Relaxed structures: YSi2

The amount of Ge in YSi2 was varied, by putting it in place of one Si atom in cells of 24, 12 and 6 atoms. In each cell the atoms and the lattice relaxed.

Ge substituting for Si in YSi2 (P6/mmm), 6.25% Ge, relaxed in PBEsol (GPAW):
{"group": "P-6m2", "cell": {"a": 8.192, "c": 7.751}, "sites": [["Ge", "1f", "2/3", "1/3", 0.5], ["Si", "1a", 0, 0, 0], ["Si", "1b", 0, 0, 0.5], ["Si", "1e", "2/3", "1/3", 0], ["Si", "3j", 0.0002, 0.5001, 0], ["Si", "3j", 0.1667, 0.3335, 0], ["Si", "3k", 0.0088, 0.5044, 0.5], ["Si", "3k", 0.1657, 0.3314, 0.5], ["Y", "2h", "1/3", "2/3", 0.2492], ["Y", "6n", 0.3307, 0.1654, 0.2487]]}

Ge substituting for Si in YSi2 (P6/mmm), 12.5% Ge, relaxed in PBEsol (GPAW):
12
Lattice="-4.1119 0 -3.8717 4.1119 0 -3.8717 0 -7.1182 -3.8717" pbc="T T T"
Ge 0 -4.752 -9.679
Y 0 -0.018 -7.747
Si -2.002 -5.958 -5.808
Si 2.002 -5.958 -5.808
Si 0 -4.733 -5.808
Si 0 -2.374 -5.808
Si -2.044 -1.192 -5.808
Si 2.044 -1.192 -5.808
Y -2.056 -3.54 -3.872
Y 2.056 -3.54 -3.872
Y 0 -0.018 -3.868
Si 0 -2.315 -1.936

Ge substituting for Si in YSi2 (P6/mmm), 25% Ge, relaxed in PBEsol (GPAW):
6
Lattice="4.1497 0 0 -2.0748 3.5937 0 0 0 7.743" pbc="T T T"
Si 2.075 1.198 1.936
Ge 0 2.396 1.936
Y 0 0 3.91
Si 2.075 1.198 5.807
Si 0 2.396 5.807
Y 0 0 7.704
